Relaxed structures: Ag2H2PCl

Biaxial strain was applied to Ag2H2PCl in the (100) plane. Positive strain is tensile. Indices refer to the conventional cell of the ordered crystal (Pm). The atoms and the rest of the lattice relaxed, so that the only stress is the imposed one.

Ag2H2PCl (Pm), -1% biaxial strain in the (100) plane, relaxed in PBE+D3(BJ) (GPAW):
{"group": "Pm", "cell": {"a": 3.791, "b": 4.541, "c": 6.152, "beta": 102.25}, "sites": [["Ag", "1a", 0.531, 0, 0.7677], ["Ag", "1b", 0.0738, 0.5, 0.0769], ["Cl", "1a", 0.8818, 0, 0.2962], ["H", "1a", 0.1597, 0, 0.4901], ["H", "1b", 0.0031, 0.5, 0.6112], ["P", "1b", 0.3505, 0.5, 0.7579]]}

Ag2H2PCl (Pm), -0.5% biaxial strain in the (100) plane, relaxed in PBE+D3(BJ) (GPAW):
{"group": "Pm", "cell": {"a": 3.769, "b": 4.564, "c": 6.183, "beta": 101.97}, "sites": [["Ag", "1a", 0.5262, 0, 0.7689], ["Ag", "1b", 0.0772, 0.5, 0.0764], ["Cl", "1a", 0.8852, 0, 0.2957], ["H", "1a", 0.1598, 0, 0.489], ["H", "1b", 0, 0.5, 0.6139], ["P", "1b", 0.3516, 0.5, 0.7562]]}

Ag2H2PCl (Pm), +0.5% biaxial strain in the (100) plane, relaxed in PBE+D3(BJ) (GPAW):
{"group": "Pm", "cell": {"a": 3.729, "b": 4.61, "c": 6.245, "beta": 101.4}, "sites": [["Ag", "1a", 0.5163, 0, 0.7717], ["Ag", "1b", 0.0833, 0.5, 0.0747], ["Cl", "1a", 0.8924, 0, 0.295], ["H", "1a", 0.1602, 0, 0.4869], ["H", "1b", 0.9944, 0.5, 0.619], ["P", "1b", 0.3535, 0.5, 0.7527]]}

Ag2H2PCl (Pm), +1% biaxial strain in the (100) plane, relaxed in PBE+D3(BJ) (GPAW):
{"group": "Pm", "cell": {"a": 3.711, "b": 4.633, "c": 6.276, "beta": 101.15}, "sites": [["Ag", "1a", 0.5111, 0, 0.7732], ["Ag", "1b", 0.0863, 0.5, 0.0736], ["Cl", "1a", 0.896, 0, 0.2948], ["H", "1a", 0.1604, 0, 0.486], ["H", "1b", 0.9917, 0.5, 0.6214], ["P", "1b", 0.3544, 0.5, 0.7509]]}

Ag2H2PCl (Pm), +1% biaxial strain in the (100) plane, other dimensions held, relaxed in PBE+D3(BJ) (GPAW):
{"group": "Pm", "cell": {"a": 3.739, "b": 4.633, "c": 6.276, "beta": 101.65}, "sites": [["Ag", "1a", 0.5121, 0, 0.7724], ["Ag", "1b", 0.0851, 0.5, 0.0736], ["Cl", "1a", 0.8941, 0, 0.294], ["H", "1a", 0.1594, 0, 0.4858], ["H", "1b", 0.9949, 0.5, 0.6206], ["P", "1b", 0.3544, 0.5, 0.7536]]}
